Relaxed structures: SrMg2F6

Films of SrMg2F6 were cut with (11-20) or (10-11) faces. Each has the bulk's composition, and bare surfaces. Indices refer to the conventional cell of the ordered crystal (P-31m). The in-plane lattice was held at the bulk's, and all atoms relaxed.

The (10-11) surface of SrMg2F6 (P-31m), 13.6 Å film, relaxed in PBEsol (VASP):
36
Lattice="5.2361 0 0 -2.6181 6.8665 0 0 0 25.5781" pbc="T T F"
F 1.499 6.787 6.553
F 3.295 2.714 6.748
Mg 2.671 0.978 7.225
F -0.971 6.11 7.352
Sr -0.08 3.872 7.645
F 0.901 1.644 7.773
Mg 2.583 6.757 8.155
F 1.912 4.924 8.643
F 3.594 0.827 8.946
F -0.912 3.875 9.88
F -1.883 6.585 10.009
Mg 2.646 4.779 10.471
F 1.703 3.054 10.832
Sr 2.6 0.805 11.148
F 1.014 5.482 11.359
Mg 0.035 3.773 11.633
F -0.697 1.98 12.072
F -1.606 4.741 12.204
F 1.606 0.845 13.374
F 0.697 3.607 13.506
Mg -0.035 1.814 13.945
F 4.222 0.104 14.219
Sr 2.636 4.781 14.43
F 3.533 2.533 14.746
Mg 2.59 0.808 15.108
F -0.735 5.869 15.569
F 0.912 1.712 15.698
F 1.642 4.76 16.632
F 3.324 0.663 16.935
Mg 0.035 5.696 17.423
F -0.901 3.943 17.805
Sr 0.08 1.715 17.933
F -1.647 6.343 18.226
Mg 2.565 4.609 18.353
F 1.941 2.873 18.83
F 1.119 5.666 19.025
